Relaxed structures: Ge3Si3N8

In Ge3Si3N8, one Ge atom in 6 (site 2 of 3) was replaced by V or In. All runs used one cell of 28 atoms, in which the atoms and the lattice relaxed.

Ge3Si3N8 (Cc), relaxed in PBE (GPAW):
{"group": "Cc", "cell": {"a": 8.079, "b": 13.98, "c": 5.846, "beta": 90.67}, "sites": [["Ge", "4a", 0.0349, 0.4579, 0.3058], ["Ge", "4a", 0.2066, 0.0447, 0.4992], ["Ge", "4a", 0.2942, 0.217, 0.8079], ["N", "4a", 0.0059, 0.3297, 0.372], ["N", "4a", 0.1397, 0.1949, 0.04], ["N", "4a", 0.1426, 0.4726, 0.03], ["N", "4a", 0.2171, 0.1771, 0.5207], ["N", "4a", 0.3199, 0.0004, 0.753], ["N", "4a", 0.337, 0.3431, 0.2662], ["N", "4a", 0.3486, 0.3464, 0.7684], ["N", "4a", 0.4913, 0.4974, 0.5108], ["Si", "4a", 0.174, 0.2577, 0.3004], ["Si", "4a", 0.3335, 0.4166, 0.0147], ["Si", "4a", 0.4546, 0.3734, 0.5147]]}

V substituting for Ge (site 2 of 3) in Ge3Si3N8 (Cc), 1 in 6, spin-polarized, relaxed in PBE (GPAW):
28
Lattice="0.0421 -0.0003 5.8445 4.0632 -7.0244 0.0294 4.033 7.007 0.0287" pbc="T T T"
N 0.084 -0.071 0.07
Si 1.348 1.147 0.091
Si 4.409 5.213 0.131
N 2.909 0.387 0.183
N 6.307 2.515 0.181
N 2.917 4.247 0.251
N 5.539 0.043 1.492
N 1.329 2.181 1.565
N 5.256 4.846 1.63
Ge 3.773 0.578 1.806
Si 2.648 3.376 1.774
Ge 5.713 3.044 1.864
N 4.008 2.37 2.224
Ge 6.444 -0.643 2.944
Si 4.443 -5.251 3.041
Si 1.363 -1.168 3.026
N 0.089 0.035 2.989
N 6.357 -2.501 3.078
N 2.91 -0.394 3.115
N 2.95 -4.285 3.189
N 5.539 -0.021 4.43
N 5.31 -4.88 4.531
N 1.357 -2.2 4.49
Si 2.675 -3.385 4.703
Ge 3.804 -0.605 4.727
Ge 5.756 -3.069 4.764
N 4.05 -2.398 5.128
V 6.485 0.657 5.854

In substituting for Ge (site 2 of 3) in Ge3Si3N8 (Cc), 1 in 6, spin-polarized, relaxed in PBE (GPAW):
28
Lattice="0.0405 0.0027 5.8424 4.1382 -7.1281 0.0243 4.0536 7.0793 0.031" pbc="T T T"
N 0.249 -0.114 0.078
Si 1.436 1.144 0.109
Si 4.47 5.239 0.143
N 3.01 0.435 0.177
N 6.402 2.7 0.23
N 2.945 4.286 0.276
N 5.458 -0.247 1.464
N 1.363 2.178 1.594
N 5.265 4.899 1.675
Ge 3.837 0.543 1.838
Si 2.7 3.367 1.796
Ge 5.776 3.115 1.897
N 4.081 2.361 2.206
Ge 6.454 -0.779 2.89
N 4.146 -7.093 3.016
Si 1.331 -1.156 3.045
Si 4.496 -5.33 3.053
N 6.507 -2.628 3.114
N 2.844 -0.336 3.134
N 3.011 -4.328 3.207
N 5.482 0.018 4.212
N 1.392 -2.219 4.488
N 5.36 -4.959 4.56
Si 2.735 -3.379 4.703
Ge 3.821 -0.591 4.694
Ge 5.835 -3.147 4.784
N 4.134 -2.39 5.059
In 6.597 0.683 5.789
